Relaxed structures: LaBr2Cl

In LaBr2Cl, a fraction x of the La atoms was replaced by Sc. Every composition used one cell of 8 atoms with 2 of these sites, and the atoms and the lattice relaxed.

LaBr2Cl (Pm), relaxed in PBE (VASP):
{"group": "Pm", "cell": {"a": 7.837, "b": 4.448, "c": 8.0, "beta": 118.85}, "sites": [["Br", "1a", 0.3051, 0, 0.9165], ["Br", "1b", 0.3791, 0.5, 0.2939], ["Br", "1b", 0.7172, 0.5, 0.0857], ["Br", "1b", 0.9083, 0.5, 0.618], ["Cl", "1a", 0.0925, 0, 0.4129], ["Cl", "1a", 0.5894, 0, 0.6775], ["La", "1a", 0.6729, 0, 0.3332], ["La", "1b", 0.3355, 0.5, 0.6624]]}

LaBr2Cl (Pm), relaxed in r2SCAN+D3(BJ) (our DFT code):
{"group": "Pm", "cell": {"a": 7.664, "b": 4.461, "c": 7.845, "beta": 118.73}, "sites": [["Br", "1a", 0.3016, 0, 0.9181], ["Br", "1b", 0.3729, 0.5, 0.2902], ["Br", "1b", 0.7221, 0.5, 0.0829], ["Br", "1b", 0.9086, 0.5, 0.6225], ["Cl", "1a", 0.0916, 0, 0.4096], ["Cl", "1a", 0.5943, 0, 0.6795], ["La", "1a", 0.6724, 0, 0.3331], ["La", "1b", 0.3366, 0.5, 0.6642]]}

LaScBr4Cl2 (Pm), relaxed in r2SCAN+D3(BJ) (our DFT code):
{"group": "Pm", "cell": {"a": 7.958, "b": 3.829, "c": 8.407, "beta": 113.87}, "sites": [["Br", "1a", 0.2538, 0, 0.8937], ["Br", "1b", 0.4394, 0.5, 0.3121], ["Br", "1b", 0.7324, 0.5, 0.1193], ["Br", "1b", 0.8806, 0.5, 0.5864], ["Cl", "1a", 0.0967, 0, 0.3912], ["Cl", "1a", 0.5814, 0, 0.708], ["La", "1b", 0.3069, 0.5, 0.6503], ["Sc", "1a", 0.7087, 0, 0.3389]]}

ScBr2Cl (Pm), unstable to distortion according to a learned potential, relaxed in PBE (VASP) (doubtful: it relaxed to a cell whose proportions differ from the given one's by over 8%):
{"group": "Pm", "cell": {"a": 10.141, "b": 3.47, "c": 10.282, "beta": 117.98}, "sites": [["Br", "1a", 0.4484, 0, 0.1708], ["Br", "1a", 0.7157, 0, 0.546], ["Br", "1a", 0.8319, 0, 0.2724], ["Br", "1b", 0.1709, 0.5, 0.7251], ["Cl", "1b", 0.2918, 0.5, 0.4709], ["Cl", "1b", 0.5364, 0.5, 0.8165], ["Sc", "1a", 0.3398, 0, 0.6687], ["Sc", "1b", 0.6652, 0.5, 0.3295]]}

ScBr2Cl (Pm), unstable to distortion according to a learned potential, relaxed in r2SCAN+D3(BJ) (our DFT code):
{"group": "Pm", "cell": {"a": 8.861, "b": 3.469, "c": 8.874, "beta": 117.76}, "sites": [["Br", "1a", 0.421, 0, 0.1446], ["Br", "1a", 0.7151, 0, 0.5768], ["Br", "1a", 0.8577, 0, 0.2689], ["Br", "1b", 0.1427, 0.5, 0.7222], ["Cl", "1b", 0.2939, 0.5, 0.4429], ["Cl", "1b", 0.5617, 0.5, 0.8462], ["Sc", "1a", 0.3429, 0, 0.6689], ["Sc", "1b", 0.6648, 0.5, 0.3295]]}
